Crystal record: CsNaZnS2 (C2/c)

The starting structure is a calculated one, made by putting other elements into a structure from the Materials Project or the Crystallography Open Database and relaxing it with the learned potential PET-OMat.

HSE06: hybrid DFT (VASP), gave the structure
r2SCAN: meta-GGA DFT (VASP), relaxed for itself
PET-OMAD-S: machine-learned potential, relaxed for itself

Computing times, on virtual CPUs of a shared Intel Xeon server
Method | k-points | One run
HSE06 (VASP) | 2×2×3 | 8.2 min on 2 CPUs
r2SCAN (VASP) | 4×4×5 | 4 min on 4 CPUs
SCAN (VASP) | 4×4×5 | 9.9 min on 2 CPUs
PET-OMAD-S | n/a | under 1 s on 1 CPU
One run is the wall time to compute the 10-atom cell from scratch, at fixed geometry with those k-points, plus any analysis of its bands, orbitals and charges, which differs between methods. Semilocal runs correct the energies, forces and stresses of HSE06 (VASP) for a coarse k-mesh, and a single run's time leaves them out.

The formation energy's elemental references include the S8 molecule. The HSE06 k-mesh is coarse, which can put its gap about 0.05 eV off.

The crystal is monoclinic (C2/c). Its primitive cell in POSCAR format:
CsNaZnS2
1.0
3.9258 -6.1098 -0.0118
3.9258 6.1098 -0.0118
-3.2328 0 5.5774
Na S Zn Cs
2 4 2 2
Direct
0.2421 0.7579 0.25
0.7579 0.2421 0.75
0.7837 0.5716 0.1081
0.2163 0.4284 0.8919
0.4284 0.2163 0.3919
0.5716 0.7837 0.6081
0.5041 0.4959 0.25
0.4959 0.5041 0.75
0.8796 0.1204 0.25
0.1204 0.8796 0.75

Property | HSE06 | r2SCAN | PET-OMAD-S
Band gap (eV) | 3.54 | 3.11 | n/a
Formation energy (eV/atom) | −1.133 | −1.239 | −1.055
Volume per atom (Å³) | 26.71 | 26.24 | 25.73
Harmonic-mean electron mass (m_e) | n/a | 0.280 | n/a

In HSE06 the gap is direct; the valence edge is mainly S p; the conduction edge is mainly S s and Zn s. LDA in the program GPAW disagrees on the band gap, giving 2.19 eV.

At 0 K, PBEsol in the program VASP finds it unstable against strain, though local-orbital LDA in the program SIESTA finds no imaginary vibration at the zone centre.